Relaxed structures: ZnSnAsP

A uniaxial stress strained ZnSnAsP along [100]. Positive strain is tensile. Indices refer to the conventional cell of the ordered crystal (I212121). On the tetragonal axes of the simpler crystal in which As and P aren't told apart, [100] is of the type <100>. The atoms and the rest of the lattice relaxed, so that the only stress is the imposed one.

ZnSnAsP (I212121), relaxed in HSE06 (VASP):
{"group": "I2_12_12_1", "cell": {"a": 5.755, "b": 5.78, "c": 11.564}, "sites": [["As", "4a", 0.2252, 0.5, 0.75], ["P", "4b", 0.25, 0.013, 0.5], ["Sn", "4c", 0, 0.25, 0.1233], ["Zn", "4c", 0, 0.25, 0.617]]}

ZnSnAsP (I212121), relaxed in PBEsol+U (VASP):
{"group": "I2_12_12_1", "cell": {"a": 5.687, "b": 5.72, "c": 11.498}, "sites": [["As", "4a", 0.2139, 0.5, 0.75], ["P", "4b", 0.25, 0.0214, 0.5], ["Sn", "4c", 0, 0.25, 0.1241], ["Zn", "4c", 0, 0.25, 0.6156]]}

ZnSnAsP (I212121), +1.2% uniaxial strain along [100], relaxed in HSE06 (VASP):
{"group": "I2_12_12_1", "cell": {"a": 5.758, "b": 5.823, "c": 11.522}, "sites": [["As", "4b", 0.25, 0.4766, 0.5], ["P", "4a", 0.2366, 0, 0.75], ["Sn", "4c", 0, 0.25, 0.127], ["Zn", "4c", 0, 0.25, 0.6327]]}

ZnSnAsP (I212121), +1.2% uniaxial strain along [100], relaxed in PBEsol (GPAW):
{"group": "I2_12_12_1", "cell": {"a": 5.714, "b": 5.778, "c": 11.473}, "sites": [["As", "4b", 0.25, 0.4692, 0.5], ["P", "4a", 0.2312, 0, 0.75], ["Sn", "4c", 0, 0.25, 0.1264], ["Zn", "4c", 0, 0.25, 0.634]]}

ZnSnAsP (I212121), +1.2% uniaxial strain along [100], relaxed in r2SCAN (VASP):
{"group": "I2_12_12_1", "cell": {"a": 5.74, "b": 5.807, "c": 11.513}, "sites": [["As", "4b", 0.25, 0.4723, 0.5], ["P", "4a", 0.2329, 0, 0.75], ["Sn", "4c", 0, 0.25, 0.1266], ["Zn", "4c", 0, 0.25, 0.6335]]}

ZnSnAsP (I212121), +2.4% uniaxial strain along [100], relaxed in HSE06 (VASP):
{"group": "I2_12_12_1", "cell": {"a": 5.734, "b": 5.892, "c": 11.476}, "sites": [["As", "4b", 0.25, 0.4779, 0.5], ["P", "4a", 0.2361, 0, 0.75], ["Sn", "4c", 0, 0.25, 0.1272], ["Zn", "4c", 0, 0.25, 0.6325]]}

ZnSnAsP (I212121), +2.4% uniaxial strain along [100], relaxed in PBEsol (GPAW):
{"group": "I2_12_12_1", "cell": {"a": 5.691, "b": 5.847, "c": 11.431}, "sites": [["As", "4b", 0.25, 0.4706, 0.5], ["P", "4a", 0.2306, 0, 0.75], ["Sn", "4c", 0, 0.25, 0.1266], ["Zn", "4c", 0, 0.25, 0.6338]]}

ZnSnAsP (I212121), +2.4% uniaxial strain along [100], relaxed in r2SCAN (VASP):
{"group": "I2_12_12_1", "cell": {"a": 5.717, "b": 5.876, "c": 11.471}, "sites": [["As", "4b", 0.25, 0.4738, 0.5], ["P", "4a", 0.2323, 0, 0.75], ["Sn", "4c", 0, 0.25, 0.1269], ["Zn", "4c", 0, 0.25, 0.6331]]}

ZnSnAsP (I212121), +3.6% uniaxial strain along [100], relaxed in HSE06 (VASP):
{"group": "I2_12_12_1", "cell": {"a": 5.713, "b": 5.961, "c": 11.435}, "sites": [["As", "4b", 0.25, 0.4793, 0.5], ["P", "4a", 0.2357, 0, 0.75], ["Sn", "4c", 0, 0.25, 0.1275], ["Zn", "4c", 0, 0.25, 0.6322]]}

ZnSnAsP (I212121), +3.6% uniaxial strain along [100], relaxed in PBEsol (GPAW):
{"group": "I2_12_12_1", "cell": {"a": 5.668, "b": 5.915, "c": 11.39}, "sites": [["As", "4b", 0.25, 0.472, 0.5], ["P", "4a", 0.23, 0, 0.75], ["Sn", "4c", 0, 0.25, 0.1269], ["Zn", "4c", 0, 0.25, 0.6335]]}

ZnSnAsP (I212121), +3.6% uniaxial strain along [100], relaxed in r2SCAN (VASP):
{"group": "I2_12_12_1", "cell": {"a": 5.696, "b": 5.945, "c": 11.432}, "sites": [["As", "4b", 0.25, 0.4752, 0.5], ["P", "4a", 0.2319, 0, 0.75], ["Sn", "4c", 0, 0.25, 0.1272], ["Zn", "4c", 0, 0.25, 0.6328]]}

ZnSnAsP (I212121), +3.6% uniaxial strain along [100], relaxed in PBEsol+U (VASP):
{"group": "I2_12_12_1", "cell": {"a": 5.65, "b": 5.892, "c": 11.373}, "sites": [["As", "4b", 0.25, 0.4687, 0.5], ["P", "4a", 0.2268, 0, 0.75], ["Sn", "4c", 0, 0.25, 0.1266], ["Zn", "4c", 0, 0.25, 0.6336]]}

ZnSnAsP (I212121), +3.6% uniaxial strain along [100], other dimensions held, relaxed in HSE06 (VASP):
{"group": "I2_12_12_1", "cell": {"a": 5.78, "b": 5.961, "c": 11.566}, "sites": [["As", "4b", 0.25, 0.4796, 0.5], ["P", "4a", 0.237, 0, 0.75], ["Sn", "4c", 0, 0.25, 0.1273], ["Zn", "4c", 0, 0.25, 0.6322]]}

ZnSnAsP (I212121), +3.6% uniaxial strain along [100], other dimensions held, relaxed in PBEsol (GPAW):
{"group": "I2_12_12_1", "cell": {"a": 5.738, "b": 5.915, "c": 11.516}, "sites": [["As", "4b", 0.25, 0.4722, 0.5], ["P", "4a", 0.2312, 0, 0.75], ["Sn", "4c", 0, 0.25, 0.1268], ["Zn", "4c", 0, 0.25, 0.6335]]}

ZnSnAsP (I212121), +3.6% uniaxial strain along [100], other dimensions held, relaxed in r2SCAN (VASP):
{"group": "I2_12_12_1", "cell": {"a": 5.763, "b": 5.945, "c": 11.557}, "sites": [["As", "4b", 0.25, 0.4752, 0.5], ["P", "4a", 0.2332, 0, 0.75], ["Sn", "4c", 0, 0.25, 0.1269], ["Zn", "4c", 0, 0.25, 0.6331]]}
